Monoclinic TaW5Nb2C6 from first principles

This crystal was derived from Ta3NbC3 (R3m; itself made from Ta4C3 by substitution) by replacing 83.3% of the Ta by W in an ordered pattern.

Method
PBEsol: plane-wave DFT (VASP), gave the structure
PET-OMat-S: machine-learned potential, relaxed for itself

Computing times, on virtual CPUs of a shared server
Method | k-points | Work | Runs | Total CPU time
PBEsol (VASP) | 10×6×3 | 5 cells of 14 atoms, relaxed | 38 | 5.9 h
PET-OMat-S | n/a | 5 cells of 14 atoms, relaxed, some with phonons and elastic constants | 329 | 2.6 min
This crystal was computed as one of a series. A total includes any relaxation, mostly from another method's geometry, and further runs for band edges, spin states, other properties or references, whose cells and meshes can differ.

The density of states is a broadened average over interpolated bands, and can be 20% or more from the value at the Fermi level itself. The formation energy's elemental references include diamond-cubic C.

Structure
data_TaW5Nb2C6
_symmetry_space_group_name_H-M 'Pm'
_symmetry_Int_Tables_number 6
_cell_length_a 5.25
_cell_length_b 3.033
_cell_length_c 10.208
_cell_angle_alpha 90
_cell_angle_beta 99.82
_cell_angle_gamma 90
loop_
_atom_site_label
_atom_site_fract_x
_atom_site_fract_y
_atom_site_fract_z
C1 0.5042 0 0.5169
C2 0.0066 0.5 0.5166
C3 0.4935 0.5 0.9903
C4 0 0 0.9887
C5 0.0826 0 0.2492
C6 0.5841 0.5 0.2493
Nb1 0.2954 0.5 0.385
Nb2 0.7952 0 0.3862
W1 0.8743 0.5 0.1209
W2 0.3736 0 0.1203
Ta1 0.6208 0 0.8642
W3 0.1207 0.5 0.8623
W4 0.2082 0 0.631
W5 0.7108 0.5 0.6291

Properties
Property | Method and value
Formation energy (eV/atom) | PBEsol gives −0.249, PET-OMat-S gives −0.178
Volume per atom (Å³) | PBEsol gives 11.44, PET-OMat-S gives 11.81
Bulk modulus (GPa) | PET-OMat-S gives 308
Density of states within 0.4 eV of E_F (states/eV per atom) | PBEsol gives 0.38

It has no band gap in PBEsol.

Stability
At 0 K, PET-OMat-S finds no imaginary vibration in a supercell of 56 atoms. Its PBEsol energy of mixing from Ta3NbC3 and W3NbC3 in the R3m structure is +6 meV/atom.